Crystal record: HgMg3Te4 (Pmm2)

HgMg3Te4 was derived from HgZn3Te4 (Pmm2; itself made from ZnTe by substitution) by replacing Zn by Mg.

We optimised the atoms and lattice with plane-wave PBEsol in GPAW, keeping the symmetry. For comparison we relaxed it with the hybrid HSE06 (VASP), the machine-learned potential PET-OMat-S and r2SCAN (GPAW).

Computing times, on virtual CPUs of a shared Intel Xeon server
Method | k-points | One run
PBEsol (GPAW) | 6×3×4 | 2.5 min on 2 CPUs
r2SCAN (GPAW) | 6×3×4 | 2.3 min on 8 CPUs
DSH (VASP) | 4×2×3 | not given
HSE06 (VASP) | 4×2×3 | not given
PET-OMat-S | n/a | under 1 s on 1 CPU
One run is the wall time to compute the 8-atom cell from scratch, at fixed geometry with those k-points, plus any analysis of its bands, orbitals and charges, which differs between methods. One run of DSH (VASP) leaves out the run for its permittivity. Semilocal runs correct the energies, forces and stresses of HSE06 (VASP) for a coarse k-mesh, and a single run's time leaves them out.

Spin-orbit coupling is left out of the properties listed below, though the crystal holds Hg and Te. The HSE06 k-mesh is coarse, which can put its gap about 0.05 eV off.

The crystal is orthorhombic (Pmm2). Its primitive cell in POSCAR format:
HgMg3Te4
1.0
4.5791 0 0
0 9.1244 0
0 0 6.4339
Mg Te Hg
3 4 1
Direct
0 0.2513 0.5004
0.5 0.5 0.0021
0 0.7487 0.5004
0.5 0.2531 0.7468
0 0.5 0.249
0.5 0.7469 0.7468
0 0 0.2551
0.5 0 0.9995

Mg has 4 Te at 2.78 to 2.79 Å; Hg has 4 Te at 2.82 Å.

Property | PBEsol | HSE06 | PET-OMat-S | r2SCAN
Band gap (eV) | 1.33 | 2.07 | n/a | 1.78
Formation energy (eV/atom) | −0.649 | −0.840 | −0.694 | n/a
Volume per atom (Å³) | 33.60 | 34.08 | 35.10 | 34.20
Bulk modulus (GPa) | 38 | n/a | 34 | 38
Harmonic-mean electron mass (m_e) | 0.137 | 0.167 | n/a | n/a
Harmonic-mean hole mass (m_e) | 0.54 | 0.54 | n/a | n/a
Shear modulus (GPa) | 12 | n/a | 11 | 14
Debye temperature from elasticity (K) | 164 | n/a | 155 | 174

In PBEsol the gap is nearly direct; the valence edge is mainly Te p; the conduction edge is mainly Te s and Hg s.

At 0 K, PBEsol finds no imaginary vibration at the zone centre.